MnFe2Co (R-3m)

The starting structure is that of Fe (Fm-3m), with 1/4 of the Fe replaced by Mn and 1/4 of the Fe replaced by Co in one ordered arrangement.

Structure relaxed by PBE in the program Quantum ESPRESSO. Relaxed separately: the machine-learned potential MACE-MPA-0.

Computing times, on virtual CPUs of a shared server
Method | k-points | One run
PBE (Quantum ESPRESSO) | 17×17×17 | 2.8 min on 16 CPUs
MACE-MPA-0 | n/a | under 1 s on 1 CPU
One run is the wall time to compute the 4-atom cell from scratch, at fixed geometry with those k-points, plus any analysis of its bands, orbitals and charges, which differs between methods.

The formation energy's elemental references include antiferromagnetic fcc Mn. Bulk MnFe2Co was computed with parallel spins. At its relaxed geometry under PBE, one antiparallel start ends within 15 meV per magnetic atom, so the true order is left open. The k-mesh alone can make changes of about 3% in the density of states, so its trend here is hardly resolved.

Property | Method and value
Formation energy (eV/atom) | MACE-MPA-0 gives 0.056
Volume per atom (Å³) | MACE-MPA-0 gives 11.16
Bulk modulus (GPa) | MACE-MPA-0 gives 136

The force field MEAM disagrees on the bulk modulus, giving 176 GPa.

At 0 K, MACE-MPA-0 finds no imaginary vibration in a supercell of 64 atoms. In PBE it is unstable against its elements.

The crystal is trigonal (R-3m). Its primitive cell in JSON:
{"lattice_angstrom": [[-1.247, 0.0, -2.1598], [-1.247, 0.0, 2.1598], [1.247, 8.151, 0.7199]], "species": ["Mn", "Fe", "Fe", "Co"], "fractional": [[0.0, 0.5, 0.5], [0.5008, 0.7504, 0.2512], [0.4992, 0.2496, 0.7488], [0.0, 0.0, 0.0]]}